Relaxed structures: Sc6ZnAl5

In Sc6ZnAl5, every Sc atom was replaced by Er, Lu or Hf. Each began in the structure of Sc6ZnAl5, and the atoms and the lattice relaxed within its symmetry.

Sc6ZnAl5 (Cmmm), relaxed in PBEsol (VASP):
{"group": "Cmmm", "cell": {"a": 4.717, "b": 14.166, "c": 6.7}, "sites": [["Al", "2c", 0, 0.5, 0.5], ["Al", "4i", 0, 0.1676, 0], ["Al", "4j", 0, 0.1678, 0.5], ["Sc", "4k", 0, 0, 0.2453], ["Sc", "8n", 0, 0.3356, 0.248], ["Zn", "2b", 0, 0.5, 0]]}

Lu6ZnAl5 (Cmmm), relaxed in PBEsol (VASP):
{"group": "Cmmm", "cell": {"a": 4.9, "b": 14.712, "c": 6.924}, "sites": [["Al", "2c", 0, 0.5, 0.5], ["Al", "4i", 0, 0.1674, 0], ["Al", "4j", 0, 0.1676, 0.5], ["Lu", "4k", 0, 0, 0.246], ["Lu", "8n", 0, 0.3352, 0.2483], ["Zn", "2b", 0, 0.5, 0]]}

Hf6ZnAl5 (Cmmm), relaxed in PBEsol (VASP):
{"group": "Cmmm", "cell": {"a": 4.219, "b": 12.657, "c": 8.142}, "sites": [["Al", "2c", 0, 0.5, 0.5], ["Al", "4i", 0, 0.1674, 0], ["Al", "4j", 0, 0.1659, 0.5], ["Hf", "4k", 0, 0, 0.2473], ["Hf", "8n", 0, 0.3335, 0.2489], ["Zn", "2b", 0, 0.5, 0]]}
